Trigonal SnGeN2 from first principles

SnGeN2 was derived from PbGeN2 (P3m1; itself made from AlN by substitution) by replacing Pb by Sn.

How was it computed?
Structure relaxed by PBE+D3(BJ) in the program VASP. Also run on that structure: the hybrid HSE06@PBE (GPAW).

Computing times, on virtual CPUs of a shared server
Method | k-points | One run
PBE+D3(BJ) (VASP) | 14×14×5 | not given
HSE06@PBE (GPAW) | 8×8×3 | 3.4 min on 2 CPUs
One run is the wall time to compute the 4-atom cell from scratch, at fixed geometry with those k-points, plus any analysis of its bands, orbitals and charges, which differs between methods.

A machine-learned potential finds that this structure, once disturbed, distorts and gains at least 19 meV per atom. The HSE06@PBE k-mesh misses a band edge, which was reached by a step of 0.28 eV along the PBE+D3(BJ) bands.

Where are the atoms?
data_SnGeN2
_symmetry_space_group_name_H-M 'P3m1'
_symmetry_Int_Tables_number 156
_cell_length_a 3.173
_cell_length_b 3.173
_cell_length_c 7.317
_cell_angle_alpha 90
_cell_angle_beta 90
_cell_angle_gamma 120
loop_
_atom_site_label
_atom_site_fract_x
_atom_site_fract_y
_atom_site_fract_z
N1 0.3333 0.6667 0.963
N2 0 0 0.2958
Ge1 0 0 0.041
Sn1 0.3333 0.6667 0.4602

Sn has 3 N at 2.19 Å; Ge has 4 N at 1.86 to 1.92 Å.

What is known of its stability?
In PBE+D3(BJ) it is unstable against its elements.

What does the calculation predict?
Property | PBE+D3(BJ) | HSE06@PBE
Band gap (eV) | 0.30 | 0.97
Formation energy (eV/atom) | 0.080 | n/a
Volume per atom (Å³) | 15.95 | n/a
Harmonic-mean electron mass (m_e) | 0.278 | n/a
Harmonic-mean hole mass (m_e) | 0.37 | n/a

In PBE+D3(BJ) the gap is indirect; the valence edge is mainly N p, Sn s and Sn p; the conduction edge is mainly N s and Ge s.